SnGeHfO6 (P312)

SnGeHfO6 was derived from SnGeSiO6 (P312) by replacing Si by Hf.

Method
The geometry is from HSE06 (our DFT code, 420 eV cutoff) under symmetry constraints. Single-point runs followed with RPA@r2SCAN (VASP). Values from r2SCAN (our DFT code) follow a separate relaxation.

Computing times, on virtual CPUs of a shared AMD EPYC server
Method | k-points | One run
HSE06 (our DFT code) | 6×6×6 | 67 s on 2 CPUs
r2SCAN (our DFT code) | 6×6×6 | 33 s on 1 CPU
LAK (VASP) | 6×6×6 | not given
revPBE0 (our DFT code) | 4×4×4 | 74 s on 1 CPU
G0W0@PBEsol (VASP) | 4×4×4 | not given
evGW0@r2SCAN (VASP) | 4×4×3 | not given
RPA@r2SCAN (VASP) | n/a | not given
G0W0+BSE (VASP) | 7×7×6 | not given
One run is the wall time to compute the 9-atom cell from scratch, at fixed geometry with those k-points, plus any analysis of its bands, orbitals and charges, which differs between methods. Semilocal runs correct the energies, forces and stresses of revPBE0 (our DFT code) for a coarse k-mesh, and a single run's time leaves them out. The time of a method with +BSE in its name includes its semilocal bands and screening, but not the run whose gap it borrows. The RPA's time for a cell covers about twenty starts of its program, on the primitive cell and several k-meshes, which count as one run.

The RPA's numerical error is about 5 meV per atom in a crystal with a clear gap and 15 in one without, or at times three times that, so it doesn't resolve smaller differences.

Structure
{"space_group": "P312 (No. 149)", "abc_angstrom": [5.093, 5.093, 4.455], "angles": [90, 90, 120], "sites": [["O", "6l", 0.3286, 0.3516, 0.2633], ["Hf", "1f", 0.6667, 0.3333, 0.5], ["Ge", "1d", 0.3333, 0.6667, 0.5], ["Sn", "1a", 0, 0, 0]]}

Hf has 6 O at 2.06 Å; Sn has 6 O at 2.09 Å; Ge has 6 O at 1.91 Å.

Stability
At 0 K, HSE06 finds no imaginary vibration at the zone centre.

Properties
Property | HSE06 | r2SCAN | RPA@r2SCAN
Band gap (eV) | 3.60 | 2.49 | n/a
Formation energy (eV/atom) | −2.178 | −2.339 | −2.374
Volume per atom (Å³) | 11.12 | 11.15 | n/a
Harmonic-mean electron mass (m_e) | n/a | 0.284 | n/a
Harmonic-mean hole mass (m_e) | n/a | 1.19 | n/a

In HSE06 the gap is direct. The self-consistent evGW0@r2SCAN in the program VASP gives a band gap of 4.03 eV. Local-orbital PBEsol in the program CP2K disagrees on the band gap, giving 1.40 eV. OptB88-vdW in the program VASP disagrees on the band gap, giving 1.54 eV. Excitons were added by the Bethe-Salpeter equation (G0W0+BSE, in VASP), on r2SCAN bands moved rigidly to the gap of G0W0@PBEsol. The equation's k-mesh and limited bands can put its refractive index 5% off, or 10% near the absorption edge. Too narrow a borrowed gap puts the excitons too low by as much, and an index too high. In G0W0+BSE, the mean refractive index at 589 nm is 2.13.